Crystal record: TiMo2Te6 (P3m1)

This crystal was modelled from TiMo2Se6 (P3m1; itself made from MoSe2 by substitution) by replacing Se by Te.

Method
VASP relaxed the cell in r2SCAN+rVV10, with PBE PAW potentials (Ti_sv, Mo_sv, Te), a 450 eV cutoff, Gaussian smearing of 0.1 eV. That geometry also served for OFR2 (VASP). A copy was also relaxed with rev-vdW-DF2 (VASP).

Computing times, on virtual CPUs of a shared Intel Xeon server
Method | k-points | One run
r2SCAN+rVV10 (VASP) | 10×10×2 | not given
rev-vdW-DF2 (VASP) | 10×10×2 | not given
OFR2 (VASP) | 10×10×2 | not given
r2SCAN (VASP) | 10×10×2 | not given
PBEsol+DMFT (w2dynamics) | 10×10×2 | 18 min on 8 CPUs
One run is the wall time to compute the 9-atom cell from scratch, at fixed geometry with those k-points, plus any analysis of its bands, orbitals and charges, which differs between methods. DMFT's k-points and times are for primitive cells, which can have fewer atoms, and one run covers its bands and all the iterations of its loop.

Optical values are for the mean permittivity over polarisations, from direct transitions, broadened by 0.1 eV or more, and lack excitons, local fields and phonons. They have a k-mesh of their own (14×14×4), which can leave them a few per cent off. In tests on known crystals, the index and extinction at 193 nm were typically 0.1 off, and at times 0.6. OFR2 is an orbital-free form of r2SCAN, made for metals, which takes the density's Laplacian in place of the kinetic energy density.

Properties
Property | Method and value
Formation energy (eV/atom) | r2SCAN+rVV10 gives −0.426, rev-vdW-DF2 gives −0.361
Volume per atom (Å³) | r2SCAN+rVV10 gives 26.42, rev-vdW-DF2 gives 25.68
Reflectance at 589 nm (%) | r2SCAN+rVV10 gives 41.9, rev-vdW-DF2 gives 45.5, OFR2 gives 43.9
Refractive index at 589 nm | r2SCAN+rVV10 gives 4.22, rev-vdW-DF2 gives 4.37, OFR2 gives 4.30
Extinction coefficient at 193 nm | r2SCAN+rVV10 gives 1.60, rev-vdW-DF2 gives 1.53, OFR2 gives 1.43

It has no band gap in r2SCAN+rVV10, and the states at the Fermi level are mainly Ti d and Te p. Dynamical mean-field theory (PBEsol+DMFT in w2dynamics; U = 3.2 eV and J = 0.53 eV on Mo d; U = 3.7 eV and J = 0.57 eV on Ti d; a static U of 2 eV on Te p) describes the paramagnet at 600 K. Such results depend on U and J, and some true Mott insulators stay metals. The paramagnet is a Fermi liquid. It has a mass enhancement of 1.1 and no large unscreened d moment.

Structure
The crystal is trigonal, P3m1 (No. 156), with a = 3.616 Å, c = 20.996 Å. Its sites are Ti 1b (1/3, 2/3, 0.3346); Te 1a (0, 0, 0.4201), 1a (0, 0, 0.2486), 1c (2/3, 1/3, 0.7508), 1c (2/3, 1/3, 0.5823), 1b (1/3, 2/3, 0.0836), 1b (1/3, 2/3, 0.9150); Mo 1a (0, 0, 0.6666), 1c (2/3, 1/3, 0.9993).